Al6PAs5 (C2)

The starting structure is that of AlAs (F-43m), with 1/6 of the As replaced by P in one ordered arrangement.

How was it computed?
Our DFT code relaxed the cell in HSE06, with our DFT code's soft PAW datasets, plane waves to 420 eV, Gaussian smearing of 0.02 eV. A copy was also relaxed with r2SCAN (our DFT code) and the machine-learned potential MACE-MPA-0.

Computing times, on virtual CPUs of a shared AMD EPYC server
Method | k-points | One run
HSE06 (our DFT code) | 5×5×4 | 77 s on 4 CPUs
HSE06 (VASP) | 3×3×2 | not given
r2SCAN (our DFT code) | 5×5×4 | 95 s on 1 CPU
r2SCAN+D3(BJ) (GPAW) | 5×5×4 | not given
TASK (VASP) | 5×5×4 | not given
HISS (our DFT code) | 3×3×2 | 1.9 min on 1 CPU
MACE-MPA-0 | n/a | under 1 s on 1 CPU
One run is the wall time to compute the 12-atom cell from scratch, at fixed geometry with those k-points, plus any analysis of its bands, orbitals and charges, which differs between methods. Semilocal runs correct the energies, forces and stresses of HSE06 (VASP) and HISS (our DFT code) for a coarse k-mesh, and a single run's time leaves them out.

The formation energy's elemental references include orthorhombic P.

Where are the atoms?
The crystal is monoclinic (C2). Its primitive cell in POSCAR format:
Al6PAs5
1.0
6.313 -2.8232 -0.0001
6.313 2.8232 -0.0001
-2.5253 0 7.5771
Al P As
6 1 5
Direct
0.005 0.9941 0.7445
0.6558 0.6701 0.5809
0.3299 0.3442 0.4191
0.0059 0.995 0.2555
0.668 0.6644 0.0836
0.3356 0.332 0.9164
0.2494 0.7506 0.5
0.9162 0.4156 0.8309
0.5836 0.0831 0.6646
0.9169 0.4164 0.3354
0.5844 0.0838 0.1691
0.2495 0.7505 0

What does the calculation predict?
Method | Band gap (eV) | Formation energy (eV/atom) | Volume per atom (Å³) | Bulk modulus (GPa)
HSE06 | 2.02 | −0.644 | 22.51 | n/a
r2SCAN | 1.74 | −0.651 | 22.47 | n/a
MACE-MPA-0 | n/a | −0.510 | 22.90 | 87

In HSE06 the gap is indirect; the valence edge is mainly As p.

What is known of its stability?
At 0 K, PBEsol in our DFT code finds no imaginary vibration at the zone centre.